Relaxed structures: Ru2GeSi

In Ru2GeSi, every Ge atom was replaced by C, Sn or Pb. Each began in the structure of Ru2GeSi, and the atoms and the lattice relaxed within its symmetry.

Ru2PbSi (P21), held on the lattice of Ru2GeSi, relaxed in PBEsol (VASP):
{"group": "P2_1", "cell": {"a": 4.755, "b": 4.763, "c": 4.771, "beta": 90.95}, "sites": [["Pb", "2a", 0.1584, 0.6503, 0.5912], ["Ru", "2a", 0.1558, 0.8669, 0.0928], ["Ru", "2a", 0.3689, 0.1418, 0.6341], ["Si", "2a", 0.3392, 0.341, 0.0832]]}
